Crystal record: Fe3Ru (P63/mmc)

Fe3Ru was built from Fe3Ir (P63/mmc) by replacing Ir by Ru.

How was it computed?
VASP relaxed the cell in r2SCAN, with PBE PAW potentials (Fe, Ru_pv), a 450 eV cutoff, Gaussian smearing of 0.1 eV. That geometry also served for RPA@r2SCAN (VASP). A copy was also relaxed with PBEsol (VASP) and the machine-learned potential SevenNet-0.

Computing times, on virtual CPUs of a shared Intel Xeon server
Method | k-points | One run
r2SCAN (VASP) | 9×9×10 | not given
r2SCAN (GPAW) | 9×9×10 | 2.4 min on 8 CPUs
PBEsol (VASP) | 9×9×10 | not given
TM (VASP) | 9×9×10 | not given
LAK (VASP) | 9×9×10 | not given
RPA@r2SCAN (VASP) | n/a | not given
SevenNet-0 | n/a | under 1 s on 1 CPU
One run is the wall time to compute the 8-atom cell from scratch, at fixed geometry with those k-points, plus any analysis of its bands, orbitals and charges, which differs between methods. The RPA's time for a cell covers about twenty starts of its program, on the primitive cell and several k-meshes, which count as one run.

The properties listed below are for a state with no moment on Fe. The RPA's numerical error is about 5 meV per atom in a crystal with a clear gap and 15 in one without, or at times three times that, so it doesn't resolve smaller differences. Its formation energies count from magnetic elements whose own energies can be 0.1 to 0.2 eV per atom off. The density of states is a broadened average over interpolated bands, and can be 20% or more from the value at the Fermi level itself. A review of the runs doubts the formation energy from r2SCAN (VASP), TM (VASP) and RPA@r2SCAN (VASP), as a missing or small moment may come from starting with too little spin, or none.

Where are the atoms?
The crystal is hexagonal, P63/mmc (No. 194), with a = 5.029 Å, c = 3.960 Å. Its sites are Fe 6h (0.1605, 0.3211, 1/4); Ru 2d (2/3, 1/3, 1/4).

What does the calculation predict?
Formation energy (eV/atom): r2SCAN gives 0.511, PBEsol gives 0.001, RPA@r2SCAN gives 0.133, SevenNet-0 gives −0.056
Volume per atom (Å³): r2SCAN gives 10.84, PBEsol gives 10.72, SevenNet-0 gives 11.84
Bulk modulus (GPa): SevenNet-0 gives 140
Density of states within 0.4 eV of E_F (states/eV per atom): r2SCAN gives 1.12, PBEsol gives 1.15

It has no band gap in r2SCAN, and the states at the Fermi level are mainly Fe d.

What is known of its stability?
At 0 K, SevenNet-0 finds no imaginary vibration in a supercell of 64 atoms. In r2SCAN it is unstable against its elements.